Relaxed structures: SbVS4

Sheets with different numbers of (100) layers were taken from layered SbVS4, stacked as in the bulk. Indices refer to the conventional cell of the ordered crystal (P2/m). Each sheet stands free in vacuum, and its atoms and in-plane lattice relaxed.

SbVS4 (P2/m), relaxed in PBE+D3(BJ) (VASP) (doubtful):
{"group": "P2/m", "cell": {"a": 5.442, "b": 3.447, "c": 6.305, "beta": 92.12}, "sites": [["S", "2m", 0.2629, 0, 0.3022], ["S", "2n", 0.2498, 0.5, 0.8557], ["Sb", "1f", 0, 0.5, 0.5], ["V", "1a", 0, 0, 0]]}

A sheet of SbVS4 (P2/m), 1 layer, relaxed in PBE+D3(BJ) (VASP) (doubtful):
6
Lattice="3.4489 0 0 0 6.28 0 0 0 15.8584" pbc="T T F"
S 0 4.429 6.491
S 1.724 0.964 6.56
V 0 0 7.929
Sb 1.724 3.14 7.929
S 1.724 5.316 9.298
S 0 1.851 9.367

A sheet of SbVS4 (P2/m), 2 layers, relaxed in PBE+D3(BJ) (VASP) (doubtful):
12
Lattice="3.4464 0 0 0 6.3022 0 0 0 21.2982" pbc="T T F"
S 0 4.479 6.461
S 1.723 0.961 6.562
Sb 1.723 3.187 7.824
V 0 0.061 8.013
S 0 1.882 9.341
S 1.723 5.342 9.287
S 1.723 0.756 12.011
S 0 4.215 11.957
V 0 6.037 13.285
Sb 1.723 2.911 13.474
S 1.723 5.137 14.736
S 0 1.619 14.838
